Relaxed structures: Sr2Pd4Zn3In

One point defect at a time was put into Sr2Pd4Zn3In: Zn vacancy (5-fold site); Sr vacancy. The perfect cell has 30 atoms. Its lattice was held, and the atoms relaxed.

Sr2Pd4Zn3In (P-4m2), relaxed in r2SCAN:
{"group": "P-4m2", "cell": {"a": 4.344, "c": 10.837}, "sites": [["In", "1d", 0, 0, 0.5], ["Pd", "1a", 0, 0, 0], ["Pd", "1b", 0.5, 0.5, 0], ["Pd", "2g", 0, 0.5, 0.3568], ["Sr", "2g", 0, 0.5, 0.7638], ["Zn", "1c", 0.5, 0.5, 0.5], ["Zn", "2g", 0, 0.5, 0.1224]]}

Sr2Pd4Zn3In (P-4m2), relaxed in PBEsol:
{"group": "P-4m2", "cell": {"a": 4.278, "c": 10.889}, "sites": [["In", "1d", 0, 0, 0.5], ["Pd", "1a", 0, 0, 0], ["Pd", "1b", 0.5, 0.5, 0], ["Pd", "2g", 0, 0.5, 0.3555], ["Sr", "2g", 0, 0.5, 0.7637], ["Zn", "1c", 0.5, 0.5, 0.5], ["Zn", "2g", 0, 0.5, 0.124]]}

A neutral Zn vacancy (5-fold site) in Sr2Pd4Zn3In (P-4m2), 30-atom cell, relaxed in r2SCAN:
29
Lattice="4.3439 4.3439 0 8.6877 -4.3439 0 0 0 -10.837" pbc="T T T"
Zn 10.86 0 -9.563
Zn 2.16 0.01 -9.539
Zn 6.527 -0.01 -9.539
Sr 4.316 2.191 -8.354
Sr 8.716 2.152 -8.354
Sr 8.688 -2.172 -8.223
Pd 2.179 -0.015 -6.976
Pd 6.508 0.015 -6.976
Pd 10.86 0 -6.981
Zn 6.492 -2.163 -5.416
In 4.344 0 -5.402
In 8.686 0.059 -5.41
Zn 2.196 2.163 -5.416
Zn 6.516 2.172 -5.408
In 4.345 4.285 -5.41
Pd 8.688 -2.172 -3.979
Pd 4.343 -2.153 -3.791
Pd 4.345 2.153 -3.791
Sr 2.134 0.035 -2.503
Sr 6.553 -0.035 -2.503
Sr 10.86 0 -2.521
Zn 8.753 2.107 -1.215
Zn 4.278 2.237 -1.215
Pd 8.688 -4.173 -0.043
Pd 6.683 -2.171 -0.043
Pd 10.692 -2.173 -0.043
Pd 8.687 -0.171 -0.043
Pd 4.344 0 -0.024
Pd 6.516 2.172 -0.023

A neutral Zn vacancy (5-fold site) in Sr2Pd4Zn3In (P-4m2), 30-atom cell, relaxed in PBEsol:
29
Lattice="4.2777 4.2777 0 8.5554 -4.2777 0 0 0 -10.8894" pbc="T T T"
Zn 2.126 0.013 -9.567
Zn 6.43 -0.013 -9.567
Zn 10.694 0 -9.601
Sr 8.582 2.117 -8.39
Sr 4.251 2.16 -8.39
Sr 8.555 -2.139 -8.285
Pd 2.141 -0.009 -7.021
Pd 6.415 0.009 -7.021
Pd 10.694 0 -7.034
Zn 6.41 -2.135 -5.431
In 4.278 0 -5.429
In 8.56 0.026 -5.427
Zn 2.146 2.135 -5.431
Zn 6.417 2.139 -5.432
In 4.273 4.252 -5.427
Pd 8.555 -2.139 -3.897
Pd 4.279 -2.13 -3.81
Pd 4.276 2.13 -3.81
Sr 2.108 0.03 -2.517
Sr 6.447 -0.03 -2.517
Sr 10.694 0 -2.525
Zn 8.615 2.079 -1.252
Zn 4.218 2.199 -1.252
Pd 8.559 -4.111 -0.061
Pd 6.581 -2.135 -0.061
Pd 10.53 -2.142 -0.061
Pd 8.552 -0.167 -0.061
Pd 4.278 0 -0.023
Pd 6.417 2.139 -0.022

A neutral Sr vacancy in Sr2Pd4Zn3In (P-4m2), 30-atom cell, relaxed in r2SCAN:
29
Lattice="4.3439 4.3439 0 8.6877 -4.3439 0 0 0 -10.837" pbc="T T T"
Pd 4.344 0 -10.808
Pd 8.731 0.004 -10.833
Pd 12.989 -0.004 -10.833
Pd 6.516 2.172 -10.805
Zn 6.575 -0.063 -9.514
Zn 2.112 0.063 -9.514
Zn 10.86 0 -9.423
Sr 4.339 2.181 -8.282
Sr 8.693 2.163 -8.282
Pd 2.222 -0.017 -6.983
Pd 6.466 0.017 -6.983
Pd 10.86 0 -6.916
In 8.723 -4.263 -5.488
In 8.652 -0.081 -5.488
Zn 6.531 -2.175 -5.439
Zn 10.845 -2.169 -5.439
In 4.344 0 -5.388
Zn 6.516 2.172 -5.441
Pd 8.686 2.121 -3.904
Pd 4.345 2.223 -3.904
Pd 8.688 -2.172 -3.843
Sr 10.86 0 -2.575
Sr 2.179 0.002 -2.534
Sr 6.509 -0.002 -2.534
Zn 8.688 -2.172 -1.298
Zn 4.34 2.182 -1.331
Zn 8.691 2.162 -1.331
Pd 6.509 -2.216 0
Pd 10.867 -2.127 0

A neutral Sr vacancy in Sr2Pd4Zn3In (P-4m2), 30-atom cell, relaxed in PBEsol:
29
Lattice="4.2777 4.2777 0 8.5554 -4.2777 0 0 0 -10.8894" pbc="T T T"
Pd 4.278 0 -10.852
Pd 6.417 2.139 -10.849
Zn 6.484 -0.072 -9.541
Zn 10.694 0 -9.456
Zn 2.072 0.072 -9.541
Sr 4.277 2.147 -8.323
Sr 8.556 2.131 -8.323
Pd 2.193 -0.014 -7.03
Pd 6.363 0.014 -7.03
Pd 10.694 0 -6.966
In 8.593 -4.204 -5.511
Zn 6.422 -2.144 -5.463
Zn 10.689 -2.133 -5.463
In 8.518 -0.073 -5.511
Zn 6.417 2.139 -5.467
In 4.278 0 -5.407
Pd 8.555 -2.139 -3.854
Pd 8.549 2.087 -3.902
Pd 4.284 2.191 -3.902
Sr 10.694 0 -2.59
Sr 2.147 0.005 -2.543
Sr 6.409 -0.005 -2.543
Zn 4.281 2.143 -1.354
Zn 8.552 2.135 -1.354
Zn 8.555 -2.139 -1.331
Pd 6.408 -2.185 -0.01
Pd 10.703 -2.092 -0.01
Pd 8.599 0.005 -0.006
Pd 12.79 -0.005 -0.006
